Relaxed structures: CaZrSi2

Biaxial strain was applied to CaZrSi2 in the (001) plane. Positive strain is tensile. Indices refer to the conventional cell of the ordered crystal (Amm2). The atoms and the rest of the lattice relaxed, so that the only stress is the imposed one.

CaZrSi2 (Amm2), -1% biaxial strain in the (001) plane, relaxed in PBEsol:
{"group": "Amm2", "cell": {"a": 3.686, "b": 4.01, "c": 10.382}, "sites": [["Ca", "2b", 0.5, 0, 0.6475], ["Si", "2a", 0, 0, 0.0695], ["Si", "2b", 0.5, 0, 0.9178], ["Zr", "2a", 0, 0, 0.3652]]}

CaZrSi2 (Amm2), +1% biaxial strain in the (001) plane, relaxed in PBEsol:
{"group": "Amm2", "cell": {"a": 3.761, "b": 4.091, "c": 10.276}, "sites": [["Ca", "2b", 0.5, 0, 0.6452], ["Si", "2a", 0, 0, 0.0714], ["Si", "2b", 0.5, 0, 0.9182], ["Zr", "2a", 0, 0, 0.3653]]}

CaZrSi2 (Amm2), +2% biaxial strain in the (001) plane, relaxed in PBEsol:
{"group": "Amm2", "cell": {"a": 3.798, "b": 4.132, "c": 10.229}, "sites": [["Ca", "2b", 0.5, 0, 0.6442], ["Si", "2a", 0, 0, 0.0722], ["Si", "2b", 0.5, 0, 0.9183], ["Zr", "2a", 0, 0, 0.3653]]}

CaZrSi2 (Amm2), +2% biaxial strain in the (001) plane, other dimensions held, relaxed in PBEsol:
{"group": "Amm2", "cell": {"a": 3.798, "b": 4.132, "c": 10.327}, "sites": [["Ca", "2b", 0.5, 0, 0.6448], ["Si", "2a", 0, 0, 0.0711], ["Si", "2b", 0.5, 0, 0.9181], ["Zr", "2a", 0, 0, 0.3659]]}
